Computed properties of Cu2InGaO5 (P63/mmc)

Cu2InGaO5 was derived from Zn2InGaO5 (P63/mmc) by replacing Zn by Cu.

VASP relaxed the cell in PBE, with PBE PAW potentials (O, Cu, Ga_d, In_d), a 520 eV cutoff, Gaussian smearing of 0.1 eV. A copy was also relaxed with the machine-learned potential SevenNet-l3i5.

Computing times, on virtual CPUs of a shared server
Method | k-points | One run
PBE (VASP) | 10×10×1 | 4 min on 8 CPUs
SevenNet-l3i5 | n/a | 1.2 s on 1 CPU
One run is the wall time to compute the 18-atom cell from scratch, at fixed geometry with those k-points, plus any analysis of its bands, orbitals and charges, which differs between methods.

The density of states is a broadened average over interpolated bands, and can be 20% or more from the value at the Fermi level itself. PBE often misses the gap of magnetic compounds like this one. Bulk Cu2InGaO5 was computed with parallel spins. At its relaxed geometry under PBE, the lower of two antiparallel starts ends within 15 meV per magnetic atom, so the true order is left open.

The crystal is hexagonal, P63/mmc (No. 194), with a = 3.407 Å, c = 21.644 Å. Its sites are O 4f (2/3, 1/3, 0.0488), 4e (0, 0, 0.1602), 2d (2/3, 1/3, 1/4); Cu 4f (2/3, 1/3, 0.1397); Ga 2b (0, 0, 1/4); In 2a (0, 0, 0).

Property | PBE | SevenNet-l3i5
Formation energy (eV/atom) | −1.103 | −1.111
Spin moment per atom (μB) | 0.22 | n/a
Volume per atom (Å³) | 12.09 | 12.02
Bulk modulus (GPa) | n/a | 141
Density of states within 0.4 eV of E_F (states/eV per atom) | 0.48 | n/a

It has no band gap in PBE, and the states at the Fermi level are mainly Cu d and O p. Local-orbital LDA in the program CP2K disagrees on the spin moment per atom, giving 0.00 μB.

At 0 K, SevenNet-l3i5 finds no imaginary vibration in a supercell of 72 atoms.